Relaxed structures: Hf2AlN

In Hf2AlN, every Al atom was replaced by Fe, Ga or Tl. Each began in the structure of Hf2AlN, and the atoms and the lattice relaxed within its symmetry.

Hf2FeN (R3m), spin-polarized, relaxed in PBEsol (VASP):
{"group": "R3m", "cell": {"a": 3.11, "c": 19.698}, "sites": [["Fe", "3a", 0, 0, 0.4439], ["Hf", "3a", 0, 0, 0.0116], ["Hf", "3a", 0, 0, 0.2082], ["N", "3a", 0, 0, 0.613]]}

Hf2GaN (R3m), relaxed in r2SCAN (VASP):
{"group": "R3m", "cell": {"a": 3.185, "c": 20.95}, "sites": [["Ga", "3a", 0, 0, 0.5567], ["Hf", "3a", 0, 0, 0.7832], ["Hf", "3a", 0, 0, 0.9955], ["N", "3a", 0, 0, 0.3878]]}

Hf2GaN (R3m), relaxed in PBEsol (VASP):
{"group": "R3m", "cell": {"a": 3.168, "c": 20.865}, "sites": [["Ga", "3a", 0, 0, 0.4435], ["Hf", "3a", 0, 0, 0.0044], ["Hf", "3a", 0, 0, 0.2172], ["N", "3a", 0, 0, 0.6118]]}

Hf2TlN (R3m), relaxed in PBEsol (VASP):
{"group": "R3m", "cell": {"a": 3.224, "c": 22.09}, "sites": [["Hf", "3a", 0, 0, 0.2218], ["Hf", "3a", 0, 0, 0.9997], ["N", "3a", 0, 0, 0.6114], ["Tl", "3a", 0, 0, 0.4439]]}

Hf2GaN (R3m), held on the lattice of Hf2AlN, relaxed in r2SCAN (VASP):
{"group": "R3m", "cell": {"a": 3.164, "c": 21.563}, "sites": [["Ga", "3a", 0, 0, 0.5567], ["Hf", "3a", 0, 0, 0.7827], ["Hf", "3a", 0, 0, 0.9959], ["N", "3a", 0, 0, 0.388]]}

Hf2GaN (R3m), held on the lattice of Hf2AlN, relaxed in PBEsol (VASP):
{"group": "R3m", "cell": {"a": 3.152, "c": 21.467}, "sites": [["Ga", "3a", 0, 0, 0.5565], ["Hf", "3a", 0, 0, 0.7822], ["Hf", "3a", 0, 0, 0.9961], ["N", "3a", 0, 0, 0.3883]]}
